Relaxed structures: FeCoSn4

Films of FeCoSn4 with (100) faces were cut to different thicknesses. Each has the bulk's composition, and bare surfaces. The in-plane lattice was held at the bulk's, and all atoms relaxed.

The (100) surface of FeCoSn4 (I422), 6.3 Å film, spin-polarized, relaxed in PBEsol:
12
Lattice="6.3215 0 0 0 5.3745 0 0 0 18.2574" pbc="T T F"
Sn 4.792 1.32 6.546
Sn 1.53 4.055 6.546
Fe 3.161 2.687 7.943
Co 3.161 0 7.963
Sn 1.02 1.343 8.284
Sn 5.302 4.031 8.284
Sn 4.181 1.344 9.974
Sn 2.141 4.031 9.974
Fe 0 0 10.315
Co 0 2.687 10.294
Sn 1.631 1.368 11.711
Sn 4.69 4.007 11.711

The (100) surface of FeCoSn4 (I422), 9.5 Å film, spin-polarized, relaxed in PBEsol:
18
Lattice="6.3215 0 0 0 5.3745 0 0 0 21.4181" pbc="T T F"
Sn 4.834 1.297 6.424
Sn 1.487 4.077 6.424
Co 3.161 0 7.837
Fe 3.161 2.687 7.806
Sn 0.986 1.351 8.318
Sn 5.335 4.024 8.318
Sn 4.305 1.348 9.719
Sn 2.016 4.027 9.719
Fe 0 0 10.709
Co 0 2.687 10.709
Sn 2.016 1.348 11.699
Sn 4.305 4.027 11.699
Sn 5.335 1.351 13.1
Sn 0.986 4.024 13.1
Co 3.161 0 13.581
Fe 3.161 2.687 13.612
Sn 1.487 1.297 14.994
Sn 4.834 4.077 14.994

The (100) surface of FeCoSn4 (I422), 9.5 Å film, spin-polarized, relaxed in r2SCAN (doubtful):
18
Lattice="6.5674 0 0 0 5.3077 0 0 0 21.4181" pbc="T T F"
Sn 5.062 1.215 6.266
Sn 1.505 4.093 6.266
Fe 3.284 2.654 7.674
Co 3.284 0 7.755
Sn 0.977 1.327 8.18
Sn 5.59 3.981 8.18
Sn 4.471 1.327 9.66
Sn 2.096 3.981 9.66
Fe 0 0 10.709
Co 0 2.654 10.709
Sn 2.096 1.327 11.758
Sn 4.471 3.981 11.758
Sn 5.59 1.327 13.238
Sn 0.977 3.981 13.238
Co 3.284 0 13.663
Fe 3.284 2.654 13.744
Sn 1.505 1.215 15.152
Sn 5.062 4.093 15.152

The (100) surface of FeCoSn4 (I422), 12.6 Å film, spin-polarized, relaxed in PBEsol:
24
Lattice="6.3215 0 0 0 5.3745 0 0 0 24.5787" pbc="T T F"
Sn 4.872 1.29 6.402
Sn 1.45 4.084 6.402
Fe 3.161 2.687 7.736
Co 3.161 0 7.783
Sn 1.003 1.345 8.334
Sn 5.319 4.03 8.334
Sn 4.276 1.343 9.682
Sn 2.046 4.032 9.682
Fe 0 0 10.692
Co 0 2.687 10.668
Sn 2.113 1.349 11.722
Sn 4.208 4.025 11.722
Sn 5.274 1.338 12.857
Sn 1.048 4.037 12.857
Co 3.161 0 13.91
Fe 3.161 2.687 13.887
Sn 1.115 1.344 14.896
Sn 5.207 4.03 14.896
Sn 4.164 1.343 16.245
Sn 2.158 4.032 16.245
Fe 0 0 16.842
Co 0 2.687 16.796
Sn 1.711 1.397 18.177
Sn 4.61 3.977 18.177

The (100) surface of FeCoSn4 (I422), 12.6 Å film, spin-polarized, relaxed in r2SCAN (doubtful):
24
Lattice="6.5674 0 0 0 5.3077 0 0 0 24.5787" pbc="T T F"
Sn 5.125 1.182 6.235
Sn 1.443 4.126 6.235
Fe 3.284 2.654 7.557
Co 3.284 0 7.66
Sn 1.001 1.331 8.186
Sn 5.566 3.977 8.186
Sn 4.412 1.306 9.612
Sn 2.155 4.002 9.612
Co 0 2.654 10.586
Fe 0 0 10.652
Sn 2.223 1.33 11.699
Sn 4.345 3.977 11.699
Sn 5.506 1.323 12.88
Sn 1.061 3.984 12.88
Fe 3.284 2.654 13.927
Co 3.284 0 13.993
Sn 1.129 1.348 14.966
Sn 5.439 3.96 14.966
Sn 4.285 1.323 16.393
Sn 2.282 3.985 16.393
Co 0 2.654 16.919
Fe 0 0 17.021
Sn 1.841 1.472 18.343
Sn 4.726 3.836 18.343
